Computed properties of Au6Mg5Cu3 (Amm2)

This crystal was built from Au3Ag4 (I4/mmm) by replacing Ag by Mg, then replacing 37.5% of the Mg by Cu in an ordered pattern.

Structure relaxed by r2SCAN in our DFT code. Relaxed separately: the machine-learned potential PET-MAD-S 1.6.

Computing times, on virtual CPUs of a shared AMD EPYC server
Method | k-points | One run
r2SCAN (our DFT code) | 7×7×7 | 4 min on 2 CPUs
r2SCAN (VASP) | 7×7×7 | not given
HSE06 (our DFT code) | 7×7×7 | 3.4 min on 16 CPUs
PET-MAD-S 1.6 | n/a | under 1 s on 1 CPU
One run is the wall time to compute the 14-atom cell from scratch, at fixed geometry with those k-points, plus any analysis of its bands, orbitals and charges, which differs between methods.

A machine-learned potential finds that this structure, once disturbed, distorts and gains at least 9 meV per atom. The density of states is a broadened average over interpolated bands, and can be 20% or more from the value at the Fermi level itself.

data_Au6Mg5Cu3
_symmetry_space_group_name_H-M 'Amm2'
_symmetry_Int_Tables_number 38
_cell_length_a 4.823
_cell_length_b 4.82
_cell_length_c 19.922
_cell_angle_alpha 90
_cell_angle_beta 90
_cell_angle_gamma 90
loop_
_atom_site_label
_atom_site_fract_x
_atom_site_fract_y
_atom_site_fract_z
Cu1 0 0 0.1475
Cu2 0.5 0 0.6475
Mg1 0.5 0 0.3524
Mg2 0 0 0.8534
Mg3 0 0 0.4343
Cu3 0.5 0 0.9274
Mg4 0.5 0 0.0692
Mg5 0 0 0.5771
Au1 0 0 0.0005
Au2 0.5 0 0.5002
Au3 0 0 0.2907
Au4 0.5 0 0.7883
Au5 0.5 0 0.2038
Au6 0 0 0.7077

Property | Method and value
Formation energy (eV/atom) | r2SCAN gives −0.300, PET-MAD-S 1.6 gives −0.310
Volume per atom (Å³) | r2SCAN gives 16.54, PET-MAD-S 1.6 gives 16.65
Density of states within 0.4 eV of E_F (states/eV per atom) | r2SCAN gives 0.28

It has no band gap in r2SCAN. It has none in HSE06 either. The force field EAM has no result, as its cell changes shape by over a third as it relaxes.

At 0 K, PBEsol in our DFT code finds it unstable, with imaginary vibration at the zone centre (down to 39i cm⁻¹).